Relaxed structures: Na3Sb

In Na3Sb, every Sb atom was replaced by P or As. Each began in the structure of Na3Sb, and the atoms and the lattice relaxed within its symmetry.

Na3Sb (P63/mmc), relaxed in PBEsol (VASP):
{"group": "P6_3/mmc", "cell": {"a": 5.304, "c": 9.433}, "sites": [["Na", "2b", 0, 0, 0.25], ["Na", "4f", "1/3", "2/3", 0.5827], ["Sb", "2c", "1/3", "2/3", 0.25]]}

Na3P (P63/mmc), relaxed in LDA (GPAW):
{"group": "P6_3/mmc", "cell": {"a": 4.84, "c": 8.618}, "sites": [["Na", "2b", 0, 0, 0.25], ["Na", "4f", "1/3", "2/3", 0.5803], ["P", "2c", "1/3", "2/3", 0.25]]}

Na3P (P63/mmc), relaxed in WC (SIESTA):
{"group": "P6_3/mmc", "cell": {"a": 4.956, "c": 8.818}, "sites": [["Na", "2b", 0, 0, 0.25], ["Na", "4f", "1/3", "2/3", 0.5796], ["P", "2c", "1/3", "2/3", 0.25]]}

Na3As (P63/mmc), relaxed in PBEsol (VASP):
{"group": "P6_3/mmc", "cell": {"a": 5.03, "c": 8.958}, "sites": [["As", "2c", "1/3", "2/3", 0.25], ["Na", "2b", 0, 0, 0.25], ["Na", "4f", "1/3", "2/3", 0.5802]]}

Na3As (P63/mmc), relaxed in LDA (GPAW):
{"group": "P6_3/mmc", "cell": {"a": 4.948, "c": 8.809}, "sites": [["As", "2c", "1/3", "2/3", 0.25], ["Na", "2b", 0, 0, 0.25], ["Na", "4f", "1/3", "2/3", 0.5808]]}

Na3As (P63/mmc), relaxed in WC (SIESTA):
{"group": "P6_3/mmc", "cell": {"a": 5.073, "c": 9.014}, "sites": [["As", "2c", "1/3", "2/3", 0.25], ["Na", "2b", 0, 0, 0.25], ["Na", "4f", "1/3", "2/3", 0.5799]]}

Na3As (P63/mmc), held on the lattice of Na3Sb, relaxed in PBEsol (VASP):
{"group": "P6_3/mmc", "cell": {"a": 5.304, "c": 9.433}, "sites": [["As", "2c", "1/3", "2/3", 0.25], ["Na", "2b", 0, 0, 0.25], ["Na", "4f", "1/3", "2/3", 0.5778]]}

Na3As (P63/mmc), held on the lattice of Na3Sb, relaxed in LDA (GPAW):
{"group": "P6_3/mmc", "cell": {"a": 5.21, "c": 9.259}, "sites": [["As", "2c", "1/3", "2/3", 0.25], ["Na", "2b", 0, 0, 0.25], ["Na", "4f", "1/3", "2/3", 0.5783]]}

Na3As (P63/mmc), held on the lattice of Na3Sb, relaxed in WC (SIESTA):
{"group": "P6_3/mmc", "cell": {"a": 5.345, "c": 9.484}, "sites": [["As", "2c", "1/3", "2/3", 0.25], ["Na", "2b", 0, 0, 0.25], ["Na", "4f", "1/3", "2/3", 0.5771]]}
